Relaxed structures: Ge3N4

In Ge3N4, one N atom in 24 (site 1 of 2) was replaced by C or O. All runs used one cell of 42 atoms, in which the atoms and the lattice relaxed.

C substituting for N (site 1 of 2) in Ge3N4 (P63/m), 1 in 24, spin-polarized, relaxed in PBEsol:
{"group": "P-6", "cell": {"a": 8.097, "c": 9.236}, "sites": [["C", "1a", 0, 0, 0], ["Ge", "3j", 0.2673, 0.1012, 0], ["Ge", "3k", 0.0739, 0.5697, 0.5], ["Ge", "6l", 0.0738, 0.57, 0.1671], ["Ge", "6l", 0.2613, 0.098, 0.3329], ["N", "1d", "1/3", "2/3", 0.5], ["N", "2g", 0, 0, 0.3269], ["N", "2h", "1/3", "2/3", 0.167], ["N", "3j", 0.3698, 0.3637, 0], ["N", "3k", 0.3358, 0.0294, 0.5], ["N", "6l", 0.3414, 0.033, 0.168], ["N", "6l", 0.3596, 0.3594, 0.3339]]}

O substituting for N (site 1 of 2) in Ge3N4 (P63/m), 1 in 24, relaxed in PBEsol:
{"group": "P-6", "cell": {"a": 8.093, "c": 9.299}, "sites": [["Ge", "3j", 0.2714, 0.1018, 0], ["Ge", "3k", 0.0734, 0.5691, 0.5], ["Ge", "6l", 0.0742, 0.5707, 0.1678], ["Ge", "6l", 0.2602, 0.0978, 0.3341], ["N", "1d", "1/3", "2/3", 0.5], ["N", "2g", 0, 0, 0.3297], ["N", "2h", "1/3", "2/3", 0.1662], ["N", "3j", 0.3633, 0.3608, 0], ["N", "3k", 0.3351, 0.0287, 0.5], ["N", "6l", 0.3353, 0.0284, 0.1676], ["N", "6l", 0.3631, 0.3601, 0.3339], ["O", "1a", 0, 0, 0]]}
